Co5Al2Cu (P3m1)

This crystal was derived from Co5Ag2Cu (P3m1; itself made from Co by substitution) by replacing Ag by Al.

The geometry is from PBEsol (GPAW, 650 eV cutoff) under symmetry constraints. Single-point runs followed with r2SCAN (VASP). Values from the machine-learned potential PET-OMat-S follow a separate relaxation.

Computing times, on virtual CPUs of a shared server
Method | k-points | One run
PBEsol (GPAW) | 17×17×2 | 6.5 min on 8 CPUs
r2SCAN (VASP) | 17×17×2 | not given
PET-OMat-S | n/a | under 1 s on 1 CPU
One run is the wall time to compute the 8-atom cell from scratch, at fixed geometry with those k-points, plus any analysis of its bands, orbitals and charges, which differs between methods.

The density of states is a broadened average over interpolated bands, and can be 20% or more from the value at the Fermi level itself. The spins were started parallel, and another order may lie lower.

The crystal is trigonal (P3m1). Its primitive cell in POSCAR format:
Co5Al2Cu
1.0
-1.2921 2.2379 0
-1.2921 -2.2379 0
0 0 15.7422
Co Cu Al
5 1 2
Direct
0.3333 0.6667 0.066
0.3333 0.6667 0.3147
0.6667 0.3333 0.4357
0.3333 0.6667 0.5598
0.6667 0.3333 0.6803
0.3333 0.6667 0.8108
0.6667 0.3333 0.1885
0.6667 0.3333 0.9442

At 0 K, PET-OMat-S finds no imaginary vibration at the zone centre.

Formation energy (eV/atom): PBEsol gives −0.058, PET-OMat-S gives −0.068
Spin moment per atom (μB): PBEsol gives 0.82, r2SCAN gives 0.98
Volume per atom (Å³): PBEsol gives 11.38, PET-OMat-S gives 11.76
Bulk modulus (GPa): PET-OMat-S gives 154
Density of states at E_F (states/eV per atom): PBEsol gives 0.82, r2SCAN gives 0.67

It has no band gap in PBEsol, and the states at the Fermi level are mainly Co d. The force field EAM disagrees on the bulk modulus, giving 103 GPa.